Relaxed structures: ZrInAl2

Films of ZrInAl2 with (100) faces were cut to different thicknesses. Each has the bulk's composition, and bare surfaces. The in-plane lattice was held at the bulk's, and all atoms relaxed.

ZrInAl2 (I-4m2), relaxed in PBEsol (VASP):
{"group": "I-4m2", "cell": {"a": 4.015, "c": 9.266}, "sites": [["Al", "2b", 0, 0, 0.5], ["Al", "2c", 0, 0.5, 0.25], ["In", "2d", 0, 0.5, 0.75], ["Zr", "2a", 0, 0, 0]]}

The (100) surface of ZrInAl2 (I-4m2), 4.0 Å film, relaxed in r2SCAN (VASP):
8
Lattice="9.3272 0 0 0 4.0337 0 0 0 15.0073" pbc="T T F"
In 2.542 0 6.055
Zr 4.97 2.017 6.613
Al 8.766 2.017 6.616
Al 7.04 0 6.789
Al 2.376 2.017 8.218
Zr 0.306 0 8.394
Al 4.103 0 8.391
In 7.206 2.017 8.952

The (100) surface of ZrInAl2 (I-4m2), 4.0 Å film, relaxed in PBEsol (VASP):
8
Lattice="9.2665 0 0 0 4.0153 0 0 0 15.0073" pbc="T T F"
In 2.472 0 6.131
Zr 4.887 2.008 6.575
Al 8.821 2.008 6.627
Al 6.986 0 6.745
Al 2.353 2.008 8.262
Zr 0.254 0 8.432
Al 4.188 0 8.38
In 7.106 2.008 8.876

The (100) surface of ZrInAl2 (I-4m2), 6.0 Å film, relaxed in r2SCAN (VASP):
12
Lattice="9.3272 0 0 0 4.0337 0 0 0 17.0145" pbc="T T F"
In 2.343 0 6.307
Zr 4.601 2.017 6.494
Al 6.837 0 6.584
Al 0.28 2.017 6.614
Al 4.528 0 8.507
Zr 9.318 0 8.507
Al 2.38 2.017 8.507
In 6.952 2.017 8.507
Al 6.837 0 10.43
Al 0.28 2.017 10.401
Zr 4.601 2.017 10.52
In 2.343 0 10.707

The (100) surface of ZrInAl2 (I-4m2), 6.0 Å film, relaxed in PBEsol (VASP):
12
Lattice="9.2665 0 0 0 4.0153 0 0 0 17.0145" pbc="T T F"
In 2.343 0 6.338
Zr 4.613 2.008 6.503
Al 6.852 0 6.554
Al 0.125 2.008 6.603
Zr 0.016 0 8.507
Al 4.53 0 8.507
Al 2.358 2.008 8.507
In 6.928 2.008 8.507
Al 0.125 2.008 10.411
Al 6.852 0 10.46
Zr 4.613 2.008 10.511
In 2.343 0 10.676

The (100) surface of ZrInAl2 (I-4m2), 8.0 Å film, relaxed in r2SCAN (VASP):
16
Lattice="9.3272 0 0 0 4.0337 0 0 0 19.0218" pbc="T T F"
In 2.533 0 6.344
Al 8.614 2.017 6.4
Al 6.924 0 6.489
Zr 4.869 2.017 6.53
Zr 0.085 0 8.336
Al 2.529 2.017 8.371
Al 4.736 0 8.57
In 7.02 2.017 8.683
In 2.356 0 10.339
Al 0.072 2.017 10.452
Al 7.192 0 10.651
Zr 4.749 2.017 10.685
Zr 0.205 0 12.492
Al 2.261 2.017 12.533
Al 3.95 0 12.622
In 7.197 2.017 12.678

The (100) surface of ZrInAl2 (I-4m2), 8.0 Å film, relaxed in PBEsol (VASP):
16
Lattice="9.2665 0 0 0 4.0153 0 0 0 19.0218" pbc="T T F"
In 2.486 0 6.349
Al 8.697 2.008 6.445
Al 6.894 0 6.49
Zr 4.803 2.008 6.542
Zr 0.074 0 8.392
Al 2.449 2.008 8.374
Al 4.689 0 8.555
In 6.973 2.008 8.654
In 2.34 0 10.367
Al 0.056 2.008 10.467
Al 7.082 0 10.648
Zr 4.707 2.008 10.63
Zr 0.17 0 12.479
Al 2.261 2.008 12.532
Al 4.064 0 12.576
In 7.119 2.008 12.672
